Relaxed structures: Sc2AsSe

In Sc2AsSe, every As atom was replaced by P or Sb. Each began in the structure of Sc2AsSe, and the atoms and the lattice relaxed within its symmetry.

Sc2AsSe (P4/mmm), relaxed in rev-vdW-DF2 (Quantum ESPRESSO):
{"group": "P4/mmm", "cell": {"a": 3.844, "c": 5.427}, "sites": [["As", "1b", 0, 0, 0.5], ["Sc", "1a", 0, 0, 0], ["Sc", "1d", 0.5, 0.5, 0.5], ["Se", "1c", 0.5, 0.5, 0]]}

Sc2AsSe (P4/mmm), relaxed in mBEEF (VASP):
{"group": "P4/mmm", "cell": {"a": 3.886, "c": 5.478}, "sites": [["As", "1b", 0, 0, 0.5], ["Sc", "1a", 0, 0, 0], ["Sc", "1d", 0.5, 0.5, 0.5], ["Se", "1c", 0.5, 0.5, 0]]}

Sc2PSe (P4/mmm), relaxed in r2SCAN (our DFT code):
{"group": "P4/mmm", "cell": {"a": 3.807, "c": 5.373}, "sites": [["P", "1b", 0, 0, 0.5], ["Sc", "1a", 0, 0, 0], ["Sc", "1d", 0.5, 0.5, 0.5], ["Se", "1c", 0.5, 0.5, 0]]}

Sc2PSe (P4/mmm), relaxed in rev-vdW-DF2 (Quantum ESPRESSO):
{"group": "P4/mmm", "cell": {"a": 3.788, "c": 5.346}, "sites": [["P", "1b", 0, 0, 0.5], ["Sc", "1a", 0, 0, 0], ["Sc", "1d", 0.5, 0.5, 0.5], ["Se", "1c", 0.5, 0.5, 0]]}

Sc2PSe (P4/mmm), relaxed in mBEEF (VASP):
{"group": "P4/mmm", "cell": {"a": 3.824, "c": 5.391}, "sites": [["P", "1b", 0, 0, 0.5], ["Sc", "1a", 0, 0, 0], ["Sc", "1d", 0.5, 0.5, 0.5], ["Se", "1c", 0.5, 0.5, 0]]}

Sc2SbSe (P4/mmm), relaxed in rev-vdW-DF2 (Quantum ESPRESSO):
{"group": "P4/mmm", "cell": {"a": 4.005, "c": 5.662}, "sites": [["Sb", "1b", 0, 0, 0.5], ["Sc", "1a", 0, 0, 0], ["Sc", "1d", 0.5, 0.5, 0.5], ["Se", "1c", 0.5, 0.5, 0]]}

Sc2SbSe (P4/mmm), relaxed in mBEEF (VASP):
{"group": "P4/mmm", "cell": {"a": 4.023, "c": 5.703}, "sites": [["Sb", "1b", 0, 0, 0.5], ["Sc", "1a", 0, 0, 0], ["Sc", "1d", 0.5, 0.5, 0.5], ["Se", "1c", 0.5, 0.5, 0]]}

Sc2PSe (P4/mmm), held on the lattice of Sc2AsSe, relaxed in r2SCAN (our DFT code):
{"group": "P4/mmm", "cell": {"a": 3.865, "c": 5.458}, "sites": [["P", "1b", 0, 0, 0.5], ["Sc", "1a", 0, 0, 0], ["Sc", "1d", 0.5, 0.5, 0.5], ["Se", "1c", 0.5, 0.5, 0]]}

Sc2PSe (P4/mmm), held on the lattice of Sc2AsSe, relaxed in PBEsol (our DFT code):
{"group": "P4/mmm", "cell": {"a": 3.82, "c": 5.394}, "sites": [["P", "1b", 0, 0, 0.5], ["Sc", "1a", 0, 0, 0], ["Sc", "1d", 0.5, 0.5, 0.5], ["Se", "1c", 0.5, 0.5, 0]]}

Sc2PSe (P4/mmm), held on the lattice of Sc2AsSe, relaxed in rev-vdW-DF2 (Quantum ESPRESSO):
{"group": "P4/mmm", "cell": {"a": 3.844, "c": 5.427}, "sites": [["P", "1b", 0, 0, 0.5], ["Sc", "1a", 0, 0, 0], ["Sc", "1d", 0.5, 0.5, 0.5], ["Se", "1c", 0.5, 0.5, 0]]}

Sc2PSe (P4/mmm), held on the lattice of Sc2AsSe, relaxed in mBEEF (VASP):
{"group": "P4/mmm", "cell": {"a": 3.886, "c": 5.478}, "sites": [["P", "1b", 0, 0, 0.5], ["Sc", "1a", 0, 0, 0], ["Sc", "1d", 0.5, 0.5, 0.5], ["Se", "1c", 0.5, 0.5, 0]]}

Sc2PSe (P4/mmm), held on the lattice of Sc2AsSe, relaxed in TPSS (VASP):
{"group": "P4/mmm", "cell": {"a": 3.867, "c": 5.459}, "sites": [["P", "1b", 0, 0, 0.5], ["Sc", "1a", 0, 0, 0], ["Sc", "1d", 0.5, 0.5, 0.5], ["Se", "1c", 0.5, 0.5, 0]]}
